TaNb3Pt8 (Immm)

This crystal was built from TaPt2 (I4/mmm) by replacing 75% of the Ta by Nb in an ordered pattern.

r2SCAN: meta-GGA DFT (our DFT code), gave the structure
HSE06: hybrid DFT (our DFT code), at the r2SCAN geometry
PBEsol: plane-wave DFT (our DFT code), relaxed for itself
PET-OMat-S: machine-learned potential, relaxed for itself

Computing times, on virtual CPUs of a shared AMD EPYC server
Method | k-points | One run
r2SCAN (our DFT code) | 7×7×7 | 2.7 min on 1 CPU
r2SCAN (VASP) | 7×7×7 | not given
PBEsol (our DFT code) | 7×7×7 | 2.2 min on 1 CPU
r2SCAN+SOC (our DFT code) | 7×7×7 | 2.5 min on 4 CPUs
HSE06 (our DFT code) | 7×7×7 | 96 s on 16 CPUs
PET-OMat-S | n/a | under 1 s on 1 CPU
One run is the wall time to compute the 12-atom cell from scratch, at fixed geometry with those k-points, plus any analysis of its bands, orbitals and charges, which differs between methods.

HSE06 tends to make a metal's bands too wide and its moments too large, so a GGA is often nearer to measurement. The density of states is a broadened average over interpolated bands, and can be 20% or more from the value at the Fermi level itself.

The crystal is orthorhombic (Immm). Its primitive cell in extended XYZ format, in Å:
12
Lattice="3.3975 -3.3975 0 -5.0964 -1.6989 -4.2141 5.0964 1.6989 -4.2141" pbc="T T T"
Nb 5.096 1.699 -4.214
Nb -1.699 -1.699 -4.214
Nb 1.699 -1.698 -4.214
Ta 5.096 -1.699 -4.214
Pt 3.398 0 -5.583
Pt 1.692 -1.706 -1.368
Pt 0 -3.398 -5.584
Pt 3.405 -3.39 -5.582
Pt 0 -3.398 -2.844
Pt 3.405 -3.39 -2.846
Pt 3.398 0 -2.845
Pt 1.692 -1.706 -7.061

Property | r2SCAN | HSE06 | PBEsol | PET-OMat-S
Formation energy (eV/atom) | −0.764 | n/a | −0.697 | −0.684
Volume per atom (Å³) | 16.22 | n/a | 15.94 | 16.52
Bulk modulus (GPa) | n/a | n/a | 267 | 230
Density of states within 0.4 eV of E_F (states/eV per atom) | 0.41 | 0.32 | 0.46 | n/a
Shear modulus (GPa) | n/a | n/a | 70 | 69
Debye temperature from elasticity (K) | n/a | n/a | 267 | 266

It has no band gap in r2SCAN, and the states at the Fermi level are mainly Nb d and Pt d. It has none in HSE06 either.

At 0 K, PBEsol finds it unstable, with imaginary vibration at the zone centre (down to 42i cm⁻¹).